Crystal record: BaCa3Ru4O12 (Pm)

This crystal was modelled from CaRuO3 (Pnma) by replacing 25% of the Ca by Ba in an ordered pattern.

Method
PBEsol: plane-wave DFT (VASP), gave the structure
SevenNet-0: machine-learned potential, relaxed for itself

Computing times, on virtual CPUs of a shared AMD EPYC server
Method | k-points | One run
PBEsol (VASP) | 5×4×6 | 7.2 min on 16 CPUs
r2SCAN (VASP) | 5×4×6 | 8.9 min on 16 CPUs
MS-PBEl (VASP) | 5×4×6 | 8.2 min on 16 CPUs
SevenNet-0 | n/a | under 1 s on 1 CPU
One run is the wall time to compute the 20-atom cell from scratch, at fixed geometry with those k-points, plus any analysis of its bands, orbitals and charges, which differs between methods.

In a related crystal, the spin moment per atom still moved on a denser k-mesh. PBEsol often misses the gap of magnetic compounds like this one. The spins were started parallel, and another order may lie lower.

Structure
The crystal is monoclinic (Pm). Its primitive cell in POSCAR format:
BaCa3Ru4O12
1.0
5.524 0 0.0118
0 7.7343 0
0.0113 0 5.4302
O Ba Ca Ru
12 1 3 4
Direct
0.5055 0.25 0.5842
0.5102 0.75 0.4142
0.0366 0.75 0.0877
0.9686 0.25 0.9593
0.207 0.5469 0.7041
0.7834 0.4832 0.285
0.3036 0.4602 0.1934
0.7099 0.551 0.7912
0.7099 0.949 0.7912
0.3036 0.0398 0.1934
0.7834 0.0168 0.285
0.207 0.9531 0.7041
0.0258 0.25 0.4961
0.9437 0.75 0.5106
0.4562 0.75 0.9915
0.5452 0.25 0.01
0.002 0.9951 0.0006
0.4983 0.9958 0.499
0.4983 0.5042 0.499
0.002 0.5049 0.0006

Stability
At 0 K, SevenNet-0 finds no imaginary vibration in a supercell of 80 atoms. Its PBEsol energy of mixing from CaRuO3 and BaRuO3 in the Pnma structure is +28 meV/atom.

Properties
Property | Method and value
Formation energy (eV/atom) | PBEsol gives −1.902, SevenNet-0 gives −1.793
Spin moment per atom (μB) | PBEsol gives 0.32
Volume per atom (Å³) | PBEsol gives 11.60, SevenNet-0 gives 12.25
Bulk modulus (GPa) | SevenNet-0 gives 155

It has no band gap in PBEsol, and the states at the Fermi level are mainly Ru d and O p. PBEsol+DMFT in the program w2dynamics has no result, as it moved more charge than its fixed density allows.